Relaxed structures: CdSbS2Br

Films of CdSbS2Br with (010) faces were cut to different thicknesses. Each has the bulk's composition, and bare surfaces. The in-plane lattice was held at the bulk's, and all atoms relaxed.

The (010) surface of CdSbS2Br (C2/m), 3.9 Å film, relaxed in PBEsol:
20
Lattice="9.4839 0.0001 0 -0.3163 12.8393 0 0 0 14.9613" pbc="T T F"
Br 8.689 2.193 5.994
Br 0.479 10.646 5.994
S 5.06 2.315 6.073
S 4.107 10.525 6.073
S 6.91 5.595 6.924
S 2.257 7.244 6.924
Cd 0 0 7.146
Cd 4.742 0 7.103
Sb 2.777 3.076 7.159
Sb 6.39 9.764 7.159
Sb 6.548 3.344 7.803
Cd -0.158 6.42 7.815
Sb 2.619 9.495 7.803
Cd 4.584 6.42 7.858
S 2.415 0.824 8.038
S 6.752 12.015 8.038
S 4.265 4.105 8.888
S 4.902 8.734 8.888
Br 0.637 4.227 8.967
Br 8.53 8.613 8.967

The (010) surface of CdSbS2Br (C2/m), 5.9 Å film, relaxed in PBEsol:
30
Lattice="9.4839 0.0001 0 -0.3163 12.8393 0 0 0 16.9226" pbc="T T F"
S 6.864 5.428 6.433
S 2.303 7.412 6.433
S 5.364 1.837 6.55
S 3.803 11.002 6.55
Br 8.551 1.72 6.598
Br 0.616 11.119 6.598
Sb 3.222 2.801 6.669
Cd 4.584 6.42 6.664
Sb 5.946 10.038 6.669
Cd -0.158 6.42 6.8
Cd 0 0 8.461
Cd 4.742 0 8.461
S 2.403 1.256 8.461
Sb 6.787 3.504 8.461
Br 0.421 4.398 8.461
S 4.133 4.434 8.461
S 5.035 8.406 8.461
Br 8.747 8.442 8.461
Sb 2.38 9.336 8.461
S 6.764 11.583 8.461
Cd -0.158 6.42 10.123
Br 8.551 1.72 10.325
Sb 3.222 2.801 10.254
Cd 4.584 6.42 10.258
Sb 5.946 10.038 10.254
Br 0.616 11.119 10.325
S 5.364 1.837 10.373
S 3.803 11.002 10.373
S 6.864 5.428 10.489
S 2.303 7.412 10.489

The (010) surface of CdSbS2Br (C2/m), 7.8 Å film, relaxed in PBEsol:
40
Lattice="9.4839 0.0001 0 -0.3163 12.8393 0 0 0 18.8838" pbc="T T F"
S 6.93 5.458 6.229
S 2.237 7.381 6.229
S 5.15 2.077 6.262
S 4.018 10.762 6.262
Br 8.658 1.916 6.362
Br 0.509 10.923 6.362
Cd -0.158 6.42 6.924
Cd 4.584 6.42 6.943
Sb 2.901 2.938 7.006
Sb 6.267 9.901 7.006
Cd 4.742 0 7.785
Sb 6.618 3.541 7.798
Sb 2.55 9.298 7.798
Cd 0 0 8.05
S 2.503 1.057 8.534
S 4.197 4.454 8.497
S 4.971 8.385 8.497
S 6.665 11.782 8.534
Br 0.621 4.614 8.654
Br 8.546 8.225 8.654
Br 8.704 1.806 10.229
Br 0.463 11.034 10.229
S 6.823 5.362 10.349
S 2.344 7.477 10.349
S 5.129 1.966 10.387
S 4.039 10.874 10.387
Cd -0.158 6.42 10.834
Sb 2.708 2.879 11.086
Cd 4.584 6.42 11.099
Sb 6.459 9.961 11.086
Cd 4.742 0 11.941
Sb 6.425 3.482 11.878
Sb 2.743 9.358 11.878
Cd 0 0 11.96
Br 0.667 4.504 12.521
Br 8.5 8.336 12.521
S 4.176 4.343 12.622
S 4.991 8.497 12.622
S 2.395 0.961 12.655
S 6.772 11.878 12.655
